Tetragonal CaCo2SiGe from first principles

The starting structure is a calculated one from the Open Quantum Materials Database.

How was it computed?
We optimised the atoms and lattice with plane-wave r2SCAN in our DFT code, keeping the symmetry. For comparison we relaxed it with the hybrid HSE06 (our DFT code).

Computing times, on virtual CPUs of a shared AMD EPYC server
Method | k-points | One run
r2SCAN (our DFT code) | 10×10×10 | 79 s on 1 CPU
LAK (VASP) | 10×10×10 | not given
HSE06 (our DFT code) | 8×8×8 | 57 s on 4 CPUs
HISS (our DFT code) | 8×8×8 | 70 s on 4 CPUs
PBEsol+DMFT (w2dynamics) | 12×12×12 | not given
One run is the wall time to compute the 5-atom cell from scratch, at fixed geometry with those k-points, plus any analysis of its bands, orbitals and charges, which differs between methods. DMFT's k-points and times are for primitive cells, which can have fewer atoms, and one run covers its bands and all the iterations of its loop.

The properties listed below are for a state with no moment on Co. The plasma energy is the unscreened one, from the bands' slopes on the Fermi surface, which was sampled on a fine grid of its own, and not on the k-mesh. It is not the plasmon's energy, which is shifted by transitions between bands. Among metals that have been measured, Drude fits to optical data mostly come within 10% of such values for simple and noble metals. They are up to about 40% lower for transition metals and their compounds, and lower still for strongly correlated ones. The mean over directions is a root mean square. The resistivity is only the part that phonons cause in a perfect, ordered crystal, by the Boltzmann equation with harmonic phonons and no thermal expansion. In tests, half of 74 compounds measured 1.1 to 2 times r2SCAN's value, or 1.2 to 2.1 times PBEsol's, in part from their defects. A quarter measured more, carbides often several times as much, and a few about a third less than was computed. The mean over directions is the inverse of the mean conductivity, and is near a polycrystal's value. HSE06 tends to make a metal's bands too wide and its moments too large, so a GGA is often nearer to measurement.

Where are the atoms?
The crystal is tetragonal, I4mm (No. 107), with a = 3.897 Å, c = 10.095 Å. Its sites are Si 2a (0, 0, 0.3641); Ca 2a (0, 0, 0.9998); Co 4b (0, 1/2, 0.2553); Ge 2a (0, 0, 0.6302).

What does the calculation predict?
Property | Method and value
Formation energy (eV/atom) | r2SCAN gives −0.487, HSE06 gives −0.337
Volume per atom (Å³) | r2SCAN gives 15.33, HSE06 gives 15.24
Resistivity from phonons at 300 K (mean over directions), in μΩ cm | r2SCAN gives 12.6
Drude plasma energy (mean over directions), in eV | r2SCAN gives 3.92

It has no band gap in r2SCAN. It has none in HSE06 or HISS either. Dynamical mean-field theory (PBEsol+DMFT in w2dynamics; U = 7.3 eV and J = 0.88 eV on Co d) describes the paramagnet at 600 K. Such results depend on U and J. The paramagnet is a Fermi liquid. It has a mass enhancement of 1.2 and no large unscreened d moment.

What is known of its stability?
At 0 K, r2SCAN finds no imaginary vibration in a supercell of 320 atoms.